Relaxed structures from a DFT study of Si on B's site in BP (F-43m)

They can include metastable forms and reference structures, such as a clean host or a free molecule. Learned potentials proposed many of the starting structures, and made any amorphous part.

A periodic cell (B26P27Si, charge +1), relaxed in r2SCAN:
54
Lattice="-6.8043 0 6.8043 0 6.8043 6.8043 -6.8043 6.8043 0" pbc="T T T"
B -2.289 2.293 0.015
B -4.513 4.513 0.014
B -2.287 0.012 2.294
B -4.536 2.268 2.276
B -0.012 2.29 2.294
B -6.793 4.516 2.294
B -2.268 4.538 2.278
B -4.515 6.795 2.295
P -3.402 3.403 3.4
P -5.669 5.671 3.406
P -7.939 7.939 3.407
B -4.512 0.004 4.517
B -6.8 2.293 4.518
B -9.068 4.541 4.542
B -4.533 4.537 4.543
B -6.804 6.805 4.542
B -2.292 6.803 4.516
B -9.074 9.075 4.543
B -4.54 9.07 4.543
B -6.807 11.316 4.517
P -5.672 3.409 5.669
P -7.936 5.674 5.669
P -3.404 5.674 5.67
P -10.202 7.937 5.669
P -5.672 7.936 5.67
P -7.936 10.203 5.67
B -4.514 2.292 6.803
B -6.804 4.54 6.808
B -9.071 6.804 6.809
B -4.537 6.806 6.809
B -6.803 9.072 6.809
B -9.094 11.318 6.805
P -7.938 3.412 7.936
P -10.201 5.671 7.935
P -5.671 5.673 7.933
P -7.936 7.938 7.932
P -3.407 7.939 7.935
P -10.207 10.206 7.929
P -5.67 10.201 7.936
P -12.379 8.036 8.036
P -8.03 12.381 8.033
B -4.537 4.541 9.072
B -6.804 6.805 9.073
B -9.069 9.071 9.072
P -7.934 5.674 10.2
P -10.208 7.938 10.2
P -5.673 7.936 10.2
P -12.475 10.205 10.199
P -7.935 10.209 10.201
P -10.204 12.48 10.201
P -8.044 8.047 12.369
P -12.368 12.368 12.37
P -10.205 10.207 12.47
Si -6.803 6.806 13.597

A periodic cell (B63P64Si, charge +1), relaxed in r2SCAN:
128
Lattice="-9.0723 0 9.0723 0 9.0723 9.0723 -9.0723 9.0723 0" pbc="T T T"
B -2.301 2.301 0.008
B -4.536 4.537 0.004
B -6.771 6.771 0.007
Si -9.072 9.071 -0.001
B -2.303 0.008 2.304
B -4.538 2.272 2.271
B -0.008 2.302 2.302
B -6.802 4.536 2.27
B -2.271 4.539 2.271
B -9.066 6.771 2.301
B -4.535 6.803 2.27
B -6.772 9.066 2.3
P -3.404 3.405 3.404
P -5.67 5.671 3.404
P -7.939 7.939 3.412
P -10.206 10.206 3.414
B -4.537 0.006 4.537
B -6.802 2.272 4.534
B -2.271 2.272 4.538
B -9.067 4.537 4.537
B -4.537 4.539 4.538
B -0.004 4.537 4.537
B -11.34 6.804 4.54
B -6.803 6.804 4.538
B -2.27 6.803 4.535
B -9.073 9.072 4.544
B -4.536 9.069 4.537
B -6.805 11.34 4.539
P -5.67 3.404 5.67
P -7.937 5.671 5.671
P -3.403 5.672 5.671
P -10.207 7.937 5.675
P -5.67 7.938 5.67
P -12.474 10.208 5.67
P -7.937 10.207 5.674
P -10.208 12.475 5.67
B -6.769 0.009 6.769
B -9.064 2.301 6.772
B -4.534 2.272 6.801
B -11.339 4.539 6.805
B -6.803 4.54 6.803
B -2.271 4.535 6.802
B -13.603 6.804 6.804
B -9.07 6.805 6.805
B -4.539 6.804 6.803
B -0.007 6.77 6.771
B -11.34 9.075 6.804
B -6.804 9.071 6.805
B -2.3 9.066 6.773
B -9.075 11.341 6.804
B -4.539 11.34 6.805
B -6.804 13.603 6.804
P -7.938 3.413 7.939
P -10.207 5.674 7.938
P -5.67 5.671 7.938
P -12.47 7.937 7.938
P -7.938 7.939 7.939
P -3.412 7.939 7.94
P -14.73 10.207 7.938
P -10.206 10.207 7.939
P -5.674 10.207 7.938
P -12.474 12.475 7.937
P -7.938 12.47 7.938
P -10.206 14.732 7.939
B -6.77 2.302 9.065
B -9.072 4.544 9.073
B -4.536 4.537 9.067
B -11.34 6.804 9.075
B -6.805 6.805 9.071
B -2.302 6.77 9.066
B -13.6 9.073 9.072
B -9.073 9.073 9.072
B -4.544 9.072 9.073
B -11.341 11.341 9.07
B -6.804 11.341 9.075
B -9.073 13.602 9.073
P -10.206 3.414 10.206
P -12.475 5.671 10.208
P -7.937 5.674 10.208
P -14.732 7.939 10.205
P -10.206 7.939 10.207
P -5.675 7.936 10.209
P -12.47 10.207 10.208
P -7.939 10.206 10.206
P -3.414 10.206 10.206
P -14.724 12.492 10.207
P -10.207 12.47 10.208
P -5.67 12.476 10.208
P -12.493 14.723 10.208
P -7.939 14.733 10.206
P -16.898 10.322 10.319
P -10.324 16.896 10.322
B -6.804 4.539 11.34
B -9.075 6.804 11.341
B -4.54 6.804 11.341
B -11.34 9.07 11.341
B -6.804 9.075 11.341
B -13.605 11.34 11.34
B -9.069 11.341 11.341
B -11.34 13.604 11.341
P -10.208 5.671 12.475
P -12.475 7.938 12.475
P -7.936 7.936 12.47
P -14.725 10.207 12.492
P -10.207 10.207 12.471
P -5.67 10.208 12.475
P -17.01 12.492 12.493
P -12.473 12.472 12.474
P -7.937 12.476 12.475
P -14.742 14.74 12.474
P -10.207 14.724 12.493
P -12.493 17.009 12.494
B -6.803 6.803 13.604
B -9.072 9.072 13.601
B -11.34 11.34 13.605
B -13.607 13.607 13.609
P -10.205 7.939 14.733
P -12.491 10.207 14.726
P -7.938 10.206 14.731
P -14.742 12.472 14.743
P -10.206 12.491 14.726
P -17.008 14.725 14.725
P -12.473 14.741 14.743
P -14.724 17.008 14.725
P -10.317 10.319 16.9
P -16.895 16.897 16.894
P -12.491 12.491 17.011
P -14.725 14.725 17.009

A periodic cell (B26P27Si, charge +1), relaxed in HSE06:
54
Lattice="-6.8043 0 6.8043 0 6.8043 6.8043 -6.8043 6.8043 0" pbc="T T T"
B -2.293 2.296 0.018
B -4.51 4.511 0.018
B -2.289 0.015 2.297
B -4.534 2.27 2.278
B -0.014 2.292 2.296
B -6.789 4.514 2.297
B -2.269 4.537 2.278
B -4.514 6.792 2.297
P -3.401 3.403 3.403
P -5.67 5.672 3.409
P -7.937 7.939 3.409
B -4.51 0.007 4.516
B -6.797 2.295 4.516
B -9.069 4.541 4.541
B -4.533 4.536 4.544
B -0.006 4.511 4.516
B -6.804 6.805 4.545
B -2.293 6.8 4.516
B -9.074 9.075 4.544
B -4.539 9.07 4.541
P -5.672 3.411 5.67
P -7.937 5.673 5.667
P -3.407 5.674 5.67
P -10.2 7.937 5.67
P -5.67 7.938 5.667
P -7.935 10.2 5.67
B -4.514 2.292 6.802
B -6.805 4.542 6.809
B -2.289 4.514 6.802
B -9.069 6.804 6.809
B -4.539 6.806 6.809
B -6.802 9.069 6.809
P -7.938 3.413 7.935
P -10.198 5.672 7.935
P -5.671 5.673 7.933
P -7.937 7.938 7.933
P -3.41 7.939 7.935
P -10.206 10.207 7.927
P -5.67 10.198 7.935
P -12.373 8.043 8.045
P -8.039 12.372 8.045
B -4.537 4.54 9.071
B -6.804 6.805 9.072
B -9.07 9.071 9.071
P -7.935 5.674 10.197
P -10.207 7.937 10.199
P -5.672 7.937 10.197
P -12.475 10.207 10.199
P -7.937 10.208 10.2
P -10.205 12.478 10.2
P -8.055 8.059 12.359
P -12.356 12.356 12.359
P -10.206 10.207 12.467
Si -6.804 6.805 13.595

A periodic cell (B26P27Si, net moment 1 μB), relaxed in HSE06:
54
Lattice="-6.8043 0 6.8043 0 6.8043 6.8043 -6.8043 6.8043 0" pbc="T T T"
B -2.284 2.299 0.016
B -4.51 4.52 0.016
B -2.282 0.016 2.296
B -4.532 2.273 2.274
B -0.003 2.297 2.295
B -6.79 4.522 2.294
B -4.511 6.804 2.296
P -3.397 3.41 3.398
P -5.666 5.68 3.395
P -7.932 7.943 3.395
B -4.507 0.011 4.519
B -6.794 2.301 4.519
B -9.063 4.548 4.542
B -4.532 4.544 4.541
B 0 4.519 4.52
B -6.798 6.812 4.538
B -9.066 9.079 4.541
B -4.535 9.076 4.541
P -5.663 3.415 5.665
P -7.933 5.679 5.661
P -3.4 5.677 5.666
P -10.198 7.947 5.665
P -5.664 7.945 5.662
P -7.935 10.208 5.665
B -4.507 2.302 6.806
B -6.797 4.548 6.806
B -2.285 4.519 6.805
Si -13.603 6.812 6.815
B -9.064 6.814 6.806
B -4.534 6.81 6.806
B -6.8 9.076 6.806
P -7.931 3.415 7.931
P -10.198 5.681 7.931
P -5.663 5.677 7.93
P -7.934 7.947 7.93
P -3.4 7.942 7.931
P -10.2 10.215 7.927
P -5.667 10.209 7.931
P -12.357 8.059 8.035
P -8.045 12.368 8.036
B -9.066 4.546 9.078
B -4.533 4.544 9.075
B -6.799 6.812 9.072
B -9.066 9.079 9.075
P -7.932 5.679 10.197
P -10.2 7.945 10.198
P -5.666 7.944 10.197
P -12.468 10.215 10.198
P -7.935 10.213 10.198
P -10.202 12.482 10.197
B -9.09 6.808 11.324
P -8.042 8.056 12.363
P -12.36 12.372 12.364
P -10.201 10.214 12.465

A periodic cell (B26P27Si, charge +1), relaxed in DD-RSH-CAM:
54
Lattice="-6.8043 0 6.8043 0 6.8043 6.8043 -6.8043 6.8043 0" pbc="T T T"
B -2.293 2.296 0.018
B -4.51 4.511 0.018
B -2.289 0.015 2.297
B -4.534 2.269 2.278
B -0.015 2.292 2.297
B -6.788 4.514 2.297
B -2.269 4.537 2.278
B -4.514 6.791 2.297
P -3.401 3.403 3.403
P -5.67 5.672 3.409
P -7.938 7.939 3.409
B -4.51 0.007 4.516
B -6.797 2.295 4.517
B -9.069 4.541 4.541
B -4.533 4.536 4.545
B -0.006 4.511 4.516
B -6.804 6.805 4.545
B -2.293 6.8 4.516
B -9.074 9.075 4.545
B -4.539 9.07 4.541
P -5.672 3.41 5.67
P -7.937 5.673 5.667
P -3.406 5.674 5.67
P -10.201 7.936 5.67
P -5.67 7.938 5.667
P -7.935 10.201 5.67
B -4.514 2.292 6.803
B -6.805 4.542 6.809
B -2.289 4.514 6.803
B -9.069 6.804 6.809
B -4.539 6.806 6.809
B -6.802 9.069 6.809
P -7.938 3.413 7.935
P -10.198 5.672 7.935
P -5.671 5.673 7.933
P -7.937 7.938 7.933
P -3.41 7.939 7.935
P -10.206 10.207 7.927
P -5.67 10.198 7.935
P -12.373 8.042 8.044
P -8.038 12.373 8.044
B -4.537 4.54 9.071
B -6.804 6.805 9.072
B -9.07 9.071 9.071
P -7.935 5.674 10.197
P -10.207 7.937 10.199
P -5.672 7.936 10.197
P -12.475 10.207 10.199
P -7.937 10.208 10.199
P -10.205 12.478 10.199
P -8.055 8.059 12.359
P -12.356 12.356 12.359
P -10.206 10.207 12.467
Si -6.804 6.805 13.594

A periodic cell (B26P27Si, net moment 1 μB), relaxed in DD-RSH-CAM:
54
Lattice="-6.8043 0 6.8043 0 6.8043 6.8043 -6.8043 6.8043 0" pbc="T T T"
B -2.284 2.299 0.017
B -4.509 4.52 0.017
B -2.282 0.017 2.296
B -4.532 2.274 2.275
B -0.004 2.297 2.295
B -6.789 4.522 2.295
B -4.511 6.803 2.296
P -3.397 3.41 3.399
P -5.666 5.68 3.396
P -7.932 7.943 3.396
B -4.507 0.011 4.519
B -6.793 2.301 4.519
B -9.063 4.548 4.542
B -4.531 4.544 4.542
B 0 4.519 4.52
B -6.798 6.812 4.539
B -9.066 9.079 4.542
B -4.535 9.075 4.542
P -5.663 3.415 5.665
P -7.933 5.679 5.661
P -3.4 5.677 5.665
P -10.198 7.946 5.665
P -5.664 7.945 5.662
P -7.934 10.208 5.665
B -4.508 2.301 6.806
B -6.797 4.548 6.807
Si -13.603 6.812 6.811
B -9.064 6.814 6.807
B -4.534 6.81 6.807
B -6.8 9.076 6.807
B -9.089 11.323 6.806
P -7.931 3.415 7.931
P -10.197 5.681 7.93
P -5.663 5.678 7.929
P -7.934 7.947 7.93
P -3.401 7.943 7.931
P -10.2 10.215 7.926
P -5.666 10.208 7.931
P -12.359 8.057 8.035
P -8.043 12.37 8.036
B -9.066 4.546 9.079
B -4.533 4.544 9.075
B -6.799 6.812 9.072
B -9.066 9.079 9.075
P -7.931 5.68 10.196
P -10.2 7.945 10.198
P -5.666 7.944 10.196
P -12.468 10.215 10.198
P -7.935 10.213 10.197
P -10.202 12.482 10.197
B -9.09 6.808 11.324
P -8.043 8.058 12.362
P -12.358 12.37 12.362
P -10.201 10.214 12.464
